Relaxed structures: NbRh

Films of NbRh with (110) faces were cut to different thicknesses. Each has the bulk's composition, and bare surfaces. The in-plane lattice was held at the bulk's, and all atoms relaxed.

The (110) surface of NbRh (Pmma), 3.7 Å film, relaxed in r2SCAN:
16
Lattice="13.9812 0 0 0 4.823 0 0 0 16.2313" pbc="T T F"
Rh 1.015 3.841 6.422
Rh 13.052 1.225 6.621
Nb 5.408 1.849 7.052
Nb 8.475 3.386 7.073
Rh 2.433 1.314 7.532
Nb 12.663 3.597 7.481
Nb 10.665 1.15 7.832
Rh 7.52 0.771 7.964
Rh 5.305 4.052 8.267
Nb 2.161 3.673 8.4
Rh 10.393 3.509 8.699
Nb 0.163 1.226 8.75
Nb 4.35 1.437 9.159
Nb 7.418 2.974 9.179
Rh 13.755 3.598 9.611
Rh 11.811 0.982 9.809

The (110) surface of NbRh (Pmma), 3.7 Å film, relaxed in PBEsol:
16
Lattice="13.8903 0 0 0 4.7927 0 0 0 16.2313" pbc="T T F"
Rh 0.932 3.862 6.493
Rh 12.858 1.246 6.619
Nb 5.406 1.859 7.038
Nb 8.413 3.349 7.096
Rh 2.503 1.305 7.439
Nb 12.5 3.588 7.589
Nb 10.508 1.154 7.848
Rh 7.485 0.747 7.985
Rh 5.257 4.046 8.246
Nb 2.234 3.638 8.384
Nb 0.242 1.205 8.642
Rh 10.239 3.488 8.793
Nb 4.329 1.444 9.135
Nb 7.336 2.934 9.193
Rh 13.775 3.547 9.612
Rh 11.81 0.931 9.738

The (110) surface of NbRh (Pmma), 5.1 Å film, relaxed in r2SCAN:
22
Lattice="13.9812 0 0 0 4.823 0 0 0 17.6136" pbc="T T F"
Rh 12.594 0.946 6.73
Nb 5.635 2.016 6.853
Nb 7.912 3.517 7.038
Rh 0.996 3.733 7.078
Rh 3.191 1.303 7.497
Nb 10.116 0.384 7.58
Rh 5.268 4.277 7.736
Nb 0.627 1.401 8.135
Nb 12.455 3.444 8.09
Rh 7.589 1.059 8.2
Rh 9.764 2.759 8.807
Nb 2.773 3.769 8.807
Rh 11.939 1.059 9.414
Nb 4.919 1.401 9.479
Nb 7.072 3.444 9.524
Rh 0.278 4.277 9.878
Nb 9.412 0.384 10.033
Rh 2.355 1.303 10.117
Rh 4.55 3.733 10.535
Nb 11.615 3.517 10.576
Nb 13.893 2.016 10.76
Rh 6.933 0.946 10.884

The (110) surface of NbRh (Pmma), 5.1 Å film, relaxed in PBEsol:
22
Lattice="13.8903 0 0 0 4.7927 0 0 0 17.6136" pbc="T T F"
Rh 12.511 0.942 6.731
Nb 5.613 2 6.866
Nb 7.869 3.487 7.059
Rh 0.997 3.748 7.067
Rh 3.187 1.312 7.505
Nb 10.061 0.357 7.576
Rh 5.241 4.251 7.76
Nb 0.632 1.409 8.115
Nb 12.38 3.409 8.057
Rh 7.541 1.035 8.223
Rh 9.7 2.72 8.807
Nb 2.755 3.752 8.807
Rh 11.86 1.035 9.391
Nb 4.878 1.409 9.498
Nb 7.02 3.409 9.557
Rh 0.269 4.251 9.854
Nb 9.34 0.357 10.038
Rh 2.323 1.312 10.109
Rh 4.513 3.748 10.546
Nb 11.531 3.487 10.554
Nb 13.788 2 10.747
Rh 6.889 0.942 10.883

The (110) surface of NbRh (Pmma), 6.5 Å film, relaxed in r2SCAN:
28
Lattice="13.9812 0 0 0 4.823 0 0 0 18.996" pbc="T T F"
Rh 12.395 0.821 6.802
Nb 5.595 1.478 6.781
Nb 7.841 3.235 7.023
Rh 0.742 3.861 6.982
Rh 3.136 2.121 7.399
Nb 9.96 0.076 7.775
Rh 5.392 3.945 7.845
Nb 12.355 3.181 7.93
Nb 0.597 1.487 8.207
Rh 7.558 0.861 8.316
Nb 2.83 4.474 8.42
Rh 9.86 2.54 8.825
Rh 11.976 0.854 9.392
Nb 4.918 1.575 9.355
Nb 7.329 3.248 9.641
Rh 0.271 3.969 9.604
Rh 2.388 2.283 10.171
Nb 9.418 0.349 10.576
Rh 4.69 3.962 10.68
Nb 11.651 3.336 10.789
Nb 13.874 1.642 11.066
Rh 6.856 0.878 11.151
Nb 2.287 4.747 11.221
Rh 9.112 2.702 11.597
Rh 11.506 0.962 12.014
Nb 4.407 1.588 11.973
Nb 6.653 3.345 12.215
Rh 13.834 4.002 12.194

The (110) surface of NbRh (Pmma), 6.5 Å film, relaxed in PBEsol:
28
Lattice="13.8903 0 0 0 4.7927 0 0 0 18.996" pbc="T T F"
Rh 12.334 0.812 6.808
Nb 5.552 1.484 6.785
Nb 7.788 3.212 7.043
Rh 0.749 3.86 7.016
Rh 3.11 2.146 7.413
Nb 9.91 0.093 7.745
Nb 12.264 3.17 7.919
Rh 5.352 3.928 7.858
Nb 0.593 1.497 8.221
Rh 7.512 0.846 8.318
Nb 2.815 4.486 8.464
Rh 9.791 2.531 8.826
Nb 4.901 1.575 9.348
Rh 11.902 0.85 9.379
Nb 7.267 3.218 9.648
Rh 0.267 3.943 9.617
Rh 2.377 2.262 10.17
Nb 9.354 0.307 10.532
Rh 4.656 3.947 10.678
Nb 11.575 3.295 10.775
Rh 6.817 0.864 11.138
Nb 13.794 1.623 11.077
Nb 2.258 4.7 11.251
Rh 9.058 2.647 11.583
Rh 11.419 0.933 11.98
Nb 4.38 1.58 11.953
Nb 6.617 3.308 12.211
Rh 13.725 3.981 12.188

The (110) surface of NbRh (Pmma), 7.8 Å film, relaxed in r2SCAN:
34
Lattice="13.9812 0 0 0 4.823 0 0 0 20.3784" pbc="T T F"
Rh 12.621 0.905 6.711
Nb 5.425 1.441 6.7
Rh 0.794 3.993 7.116
Nb 7.97 3.28 7.158
Nb 10.185 0.355 7.544
Rh 3.013 2.104 7.451
Rh 5.347 3.926 7.756
Nb 12.237 3.272 7.951
Rh 7.533 0.861 8.203
Nb 0.559 1.654 8.352
Nb 2.816 4.401 8.567
Rh 9.796 2.598 8.787
Nb 4.973 1.576 9.208
Rh 12.033 0.864 9.351
Nb 7.19 3.294 9.672
Rh 0.343 4.078 9.792
Nb 9.475 0.146 10.189
Rh 2.484 2.271 10.189
Rh 4.626 4.078 10.587
Nb 11.76 3.294 10.707
Rh 6.917 0.864 11.027
Nb 13.976 1.576 11.17
Rh 9.154 2.598 11.591
Nb 2.152 4.401 11.811
Nb 4.41 1.654 12.026
Rh 11.417 0.861 12.176
Nb 6.712 3.272 12.427
Rh 13.603 3.926 12.622
Nb 8.765 0.355 12.834
Rh 1.956 2.104 12.927
Nb 10.979 3.28 13.22
Rh 4.174 3.993 13.262
Rh 6.329 0.905 13.668
Nb 13.525 1.441 13.678

The (110) surface of NbRh (Pmma), 7.8 Å film, relaxed in PBEsol:
34
Lattice="13.8903 0 0 0 4.7927 0 0 0 20.3784" pbc="T T F"
Nb 5.5 1.533 6.748
Rh 12.538 0.864 6.757
Nb 7.948 3.283 7.124
Rh 0.791 3.935 7.142
Nb 10.082 0.332 7.543
Rh 3.03 2.119 7.467
Rh 5.302 3.952 7.8
Nb 12.17 3.226 7.982
Rh 7.5 0.85 8.245
Nb 0.591 1.605 8.347
Nb 2.809 4.4 8.605
Rh 9.734 2.571 8.796
Nb 4.951 1.578 9.246
Rh 11.942 0.841 9.358
Nb 7.152 3.26 9.646
Rh 0.316 4.022 9.783
Nb 9.413 0.133 10.189
Rh 2.468 2.249 10.189
Rh 4.62 4.022 10.595
Nb 11.674 3.26 10.733
Rh 6.885 0.841 11.02
Nb 13.876 1.578 11.132
Rh 9.092 2.571 11.582
Nb 2.127 4.4 11.773
Nb 4.345 1.605 12.031
Rh 11.326 0.85 12.134
Nb 6.657 3.226 12.396
Rh 13.524 3.952 12.578
Nb 8.745 0.332 12.835
Rh 1.906 2.119 12.911
Rh 4.146 3.935 13.236
Nb 10.878 3.283 13.254
Rh 6.288 0.864 13.622
Nb 13.327 1.533 13.631
